Relaxed structures: RbPt2Se3

One point defect at a time was put into RbPt2Se3: Se vacancy; Rb vacancy; Pt vacancy (4-fold site). The perfect cell has 24 atoms. Its lattice was held, and the atoms relaxed.

A neutral Se vacancy in RbPt2Se3 (R-3m), 24-atom cell, relaxed in r2SCAN:
23
Lattice="-7.4298 0 0 -3.7149 -6.4344 0 3.7149 -2.1448 13.6341" pbc="T T T"
Se -5.252 -1.257 0.894
Se -3.684 -4.378 1.15
Se -1.765 -1.055 1.15
Rb -7.512 -4.242 2.761
Rb -3.732 -6.424 4.101
Se -7.496 -6.447 5.623
Se -5.595 -3.154 5.623
Se -1.973 -3.15 5.625
Pt -5.64 -7.466 6.875
Pt -1.925 -7.468 6.871
Pt -3.784 -4.251 6.875
Pt -0.069 -4.25 6.869
Se -5.6 -5.346 8.122
Se -1.968 -5.348 8.118
Se -0.068 -2.056 8.118
Rb -3.828 -2.08 9.654
Rb -0.108 -4.228 11.03
Se -5.375 -7.452 12.321
Se -3.664 -4.488 12.321
Pt -3.459 -8.35 13.623
Pt -1.928 -5.698 13.623
Pt -5.568 -5.364 13.572
Pt -3.545 -2.243 13.567

A neutral Se vacancy in RbPt2Se3 (R-3m), 24-atom cell, relaxed in PBEsol:
23
Lattice="-7.429 0 0 -3.7145 -6.4337 0 3.7145 -2.1446 13.352" pbc="T T T"
Se -5.22 -1.276 0.81
Se -3.695 -4.383 1.119
Se -1.766 -1.043 1.119
Rb -7.507 -4.244 2.714
Rb -3.736 -6.421 4.013
Se -7.498 -6.447 5.519
Se -5.595 -3.15 5.519
Se -1.977 -3.148 5.518
Pt -5.642 -7.464 6.74
Pt -1.928 -7.465 6.738
Pt -3.786 -4.249 6.74
Pt -0.071 -4.248 6.736
Se -5.599 -5.346 7.962
Se -1.973 -5.346 7.957
Se -0.071 -2.052 7.957
Rb -3.832 -2.077 9.472
Rb -0.112 -4.225 10.799
Se -5.365 -7.439 12.072
Se -3.669 -4.501 12.072
Pt -3.436 -8.318 13.32
Pt -1.943 -5.733 13.32
Pt -5.579 -5.357 13.298
Pt -3.529 -2.252 13.281

A neutral Rb vacancy in RbPt2Se3 (R-3m), 24-atom cell, relaxed in r2SCAN:
{"group": "R3m", "cell": {"a": 7.43, "c": 40.902}, "sites": [["Pt", "3a", 0, 0, 0], ["Pt", "3a", 0, 0, 0.4999], ["Pt", "9b", 0.0049, 0.5024, 0.5006], ["Pt", "9b", 0.1667, 0.3334, 0.3333], ["Rb", "3a", 0, 0, 0.1011], ["Rb", "3a", 0, 0, 0.3999], ["Rb", "3a", 0, 0, 0.598], ["Se", "9b", 0.0078, 0.5039, 0.3639], ["Se", "9b", 0.01, 0.505, 0.863], ["Se", "9b", 0.1707, 0.3415, 0.9699], ["Se", "9b", 0.1712, 0.3425, 0.4696]]}

A neutral Rb vacancy in RbPt2Se3 (R-3m), 24-atom cell, relaxed in PBEsol:
{"group": "R3m", "cell": {"a": 7.429, "c": 40.056}, "sites": [["Pt", "3a", 0, 0, 0.5], ["Pt", "3a", 0, 0, 0], ["Pt", "9b", 0.0049, 0.5025, 0.5006], ["Pt", "9b", 0.1668, 0.3335, 0.3333], ["Rb", "3a", 0, 0, 0.101], ["Rb", "3a", 0, 0, 0.4001], ["Rb", "3a", 0, 0, 0.5979], ["Se", "9b", 0.0081, 0.504, 0.3639], ["Se", "9b", 0.0104, 0.5052, 0.863], ["Se", "9b", 0.1709, 0.3419, 0.9699], ["Se", "9b", 0.1714, 0.3427, 0.4697]]}

A neutral Pt vacancy (4-fold site) in RbPt2Se3 (R-3m), 24-atom cell, relaxed in r2SCAN:
{"group": "C2/m", "cell": {"a": 12.869, "b": 7.43, "c": 14.293, "beta": 107.46}, "sites": [["Pt", "2a", 0, 0, 0], ["Pt", "2b", 0, 0.5, 0], ["Pt", "2d", 0, 0.5, 0.5], ["Pt", "4e", 0.25, 0.25, 0], ["Pt", "4f", 0.25, 0.25, 0.5], ["Rb", "4i", 0.079, 0, 0.3127], ["Rb", "4i", 0.1062, 0.5, 0.8042], ["Se", "4i", 0.1396, 0.5, 0.4069], ["Se", "4i", 0.1403, 0, 0.9089], ["Se", "8j", 0.1156, 0.2557, 0.0919], ["Se", "8j", 0.1265, 0.2635, 0.5964]]}

A neutral Pt vacancy (4-fold site) in RbPt2Se3 (R-3m), 24-atom cell, relaxed in PBEsol:
{"group": "C2/m", "cell": {"a": 12.867, "b": 7.429, "c": 14.024, "beta": 107.81}, "sites": [["Pt", "2a", 0, 0, 0], ["Pt", "2b", 0, 0.5, 0], ["Pt", "2d", 0, 0.5, 0.5], ["Pt", "4e", 0.25, 0.25, 0], ["Pt", "4f", 0.25, 0.25, 0.5], ["Rb", "4i", 0.0783, 0, 0.314], ["Rb", "4i", 0.1076, 0.5, 0.802], ["Se", "4i", 0.1401, 0.5, 0.4072], ["Se", "4i", 0.1405, 0, 0.909], ["Se", "8j", 0.1156, 0.2561, 0.0918], ["Se", "8j", 0.122, 0.2549, 0.5925]]}
